Relaxed structures: Ni3In

Shear strain was applied to Ni3In between [001] and [110]. The strain is the decrease of the right angle between them, in hundredths of a radian. Only the atoms relaxed in the strained cells.

Ni3In (Pm-3m), spin-polarized, relaxed in r2SCAN (our DFT code):
{"group": "Pm-3m", "cell": {"a": 3.699}, "sites": [["In", "1a", 0, 0, 0], ["Ni", "3c", 0, 0.5, 0.5]]}

Ni3In (Pm-3m), spin-polarized, relaxed in optB86b-vdW (VASP):
{"group": "Pm-3m", "cell": {"a": 3.713}, "sites": [["In", "1a", 0, 0, 0], ["Ni", "3c", 0, 0.5, 0.5]]}

Ni3In (Pm-3m), spin-polarized, relaxed in OFR2 (VASP):
{"group": "Pm-3m", "cell": {"a": 3.685}, "sites": [["In", "1a", 0, 0, 0], ["Ni", "3c", 0, 0.5, 0.5]]}

Ni3In (Pm-3m), spin-polarized, relaxed in HSE06 (our DFT code):
{"group": "Pm-3m", "cell": {"a": 3.725}, "sites": [["In", "1a", 0, 0, 0], ["Ni", "3c", 0, 0.5, 0.5]]}

Ni3In (Pm-3m), +1.5% shear strain between [001] and [110], spin-polarized, relaxed in r2SCAN (our DFT code):
{"group": "C2/m", "cell": {"a": 5.231, "b": 5.231, "c": 3.699, "beta": 90.86}, "sites": [["In", "2a", 0, 0, 0], ["Ni", "2b", 0, 0.5, 0], ["Ni", "4f", 0.25, 0.25, 0.5]]}

Ni3In (Pm-3m), +1.5% shear strain between [001] and [110], spin-polarized, relaxed in PBEsol (our DFT code):
{"group": "C2/m", "cell": {"a": 5.209, "b": 5.209, "c": 3.683, "beta": 90.86}, "sites": [["In", "2a", 0, 0, 0], ["Ni", "2b", 0, 0.5, 0], ["Ni", "4f", 0.25, 0.25, 0.5]]}

Ni3In (Pm-3m), +1.5% shear strain between [001] and [110], spin-polarized, relaxed in optB86b-vdW (VASP):
{"group": "C2/m", "cell": {"a": 5.25, "b": 5.25, "c": 3.713, "beta": 90.86}, "sites": [["In", "2a", 0, 0, 0], ["Ni", "2b", 0, 0.5, 0], ["Ni", "4f", 0.25, 0.25, 0.5]]}

Ni3In (Pm-3m), +1.5% shear strain between [001] and [110], spin-polarized, relaxed in OFR2 (VASP):
{"group": "C2/m", "cell": {"a": 5.211, "b": 5.211, "c": 3.684, "beta": 90.86}, "sites": [["In", "2a", 0, 0, 0], ["Ni", "2b", 0, 0.5, 0], ["Ni", "4f", 0.25, 0.25, 0.5]]}

Ni3In (Pm-3m), +1.5% shear strain between [001] and [110], spin-polarized, relaxed in HSE06 (our DFT code):
{"group": "C2/m", "cell": {"a": 5.268, "b": 5.268, "c": 3.725, "beta": 90.86}, "sites": [["In", "2a", 0, 0, 0], ["Ni", "2b", 0, 0.5, 0], ["Ni", "4f", 0.25, 0.25, 0.5]]}

Ni3In (Pm-3m), +1.5% shear strain between [001] and [110], spin-polarized, relaxed in LDA (CP2K):
{"group": "C2/m", "cell": {"a": 5.163, "b": 5.162, "c": 3.651, "beta": 90.86}, "sites": [["In", "2a", 0, 0, 0], ["Ni", "2b", 0, 0.5, 0], ["Ni", "4f", 0.25, 0.25, 0.5]]}

Ni3In (Pm-3m), +3% shear strain between [001] and [110], spin-polarized, relaxed in r2SCAN (our DFT code):
{"group": "C2/m", "cell": {"a": 5.231, "b": 5.231, "c": 3.699, "beta": 91.72}, "sites": [["In", "2a", 0, 0, 0], ["Ni", "2b", 0, 0.5, 0], ["Ni", "4f", 0.25, 0.25, 0.5]]}

Ni3In (Pm-3m), +3% shear strain between [001] and [110], spin-polarized, relaxed in PBEsol (our DFT code):
{"group": "C2/m", "cell": {"a": 5.209, "b": 5.209, "c": 3.683, "beta": 91.72}, "sites": [["In", "2a", 0, 0, 0], ["Ni", "2b", 0, 0.5, 0], ["Ni", "4f", 0.25, 0.25, 0.5]]}

Ni3In (Pm-3m), +3% shear strain between [001] and [110], spin-polarized, relaxed in optB86b-vdW (VASP):
{"group": "C2/m", "cell": {"a": 5.251, "b": 5.25, "c": 3.713, "beta": 91.72}, "sites": [["In", "2a", 0, 0, 0], ["Ni", "2b", 0, 0.5, 0], ["Ni", "4f", 0.25, 0.25, 0.5]]}

Ni3In (Pm-3m), +3% shear strain between [001] and [110], spin-polarized, relaxed in OFR2 (VASP):
{"group": "C2/m", "cell": {"a": 5.211, "b": 5.211, "c": 3.685, "beta": 91.72}, "sites": [["In", "2a", 0, 0, 0], ["Ni", "2b", 0, 0.5, 0], ["Ni", "4f", 0.25, 0.25, 0.5]]}

Ni3In (Pm-3m), +3% shear strain between [001] and [110], spin-polarized, relaxed in HSE06 (our DFT code):
{"group": "C2/m", "cell": {"a": 5.269, "b": 5.268, "c": 3.726, "beta": 91.72}, "sites": [["In", "2a", 0, 0, 0], ["Ni", "2b", 0, 0.5, 0], ["Ni", "4f", 0.25, 0.25, 0.5]]}

Ni3In (Pm-3m), +4.5% shear strain between [001] and [110], spin-polarized, relaxed in r2SCAN (our DFT code):
{"group": "C2/m", "cell": {"a": 5.232, "b": 5.231, "c": 3.7, "beta": 92.58}, "sites": [["In", "2a", 0, 0, 0], ["Ni", "2b", 0, 0.5, 0], ["Ni", "4f", 0.25, 0.25, 0.5]]}

Ni3In (Pm-3m), +4.5% shear strain between [001] and [110], spin-polarized, relaxed in PBEsol (our DFT code):
{"group": "C2/m", "cell": {"a": 5.21, "b": 5.209, "c": 3.684, "beta": 92.58}, "sites": [["In", "2a", 0, 0, 0], ["Ni", "2b", 0, 0.5, 0], ["Ni", "4f", 0.25, 0.25, 0.5]]}

Ni3In (Pm-3m), +4.5% shear strain between [001] and [110], spin-polarized, relaxed in optB86b-vdW (VASP):
{"group": "C2/m", "cell": {"a": 5.252, "b": 5.25, "c": 3.713, "beta": 92.58}, "sites": [["In", "2a", 0, 0, 0], ["Ni", "2b", 0, 0.5, 0], ["Ni", "4f", 0.25, 0.25, 0.5]]}

Ni3In (Pm-3m), +4.5% shear strain between [001] and [110], spin-polarized, relaxed in OFR2 (VASP):
{"group": "C2/m", "cell": {"a": 5.212, "b": 5.211, "c": 3.685, "beta": 92.58}, "sites": [["In", "2a", 0, 0, 0], ["Ni", "2b", 0, 0.5, 0], ["Ni", "4f", 0.25, 0.25, 0.5]]}

Ni3In (Pm-3m), +4.5% shear strain between [001] and [110], spin-polarized, relaxed in HSE06 (our DFT code):
{"group": "C2/m", "cell": {"a": 5.269, "b": 5.268, "c": 3.726, "beta": 92.58}, "sites": [["In", "2a", 0, 0, 0], ["Ni", "2b", 0, 0.5, 0], ["Ni", "4f", 0.25, 0.25, 0.5]]}

Ni3In (Pm-3m), +4.5% shear strain between [001] and [110], spin-polarized, relaxed in LDA (CP2K):
{"group": "C2/m", "cell": {"a": 5.164, "b": 5.162, "c": 3.651, "beta": 92.58}, "sites": [["In", "2a", 0, 0, 0], ["Ni", "2b", 0, 0.5, 0], ["Ni", "4f", 0.25, 0.25, 0.5]]}
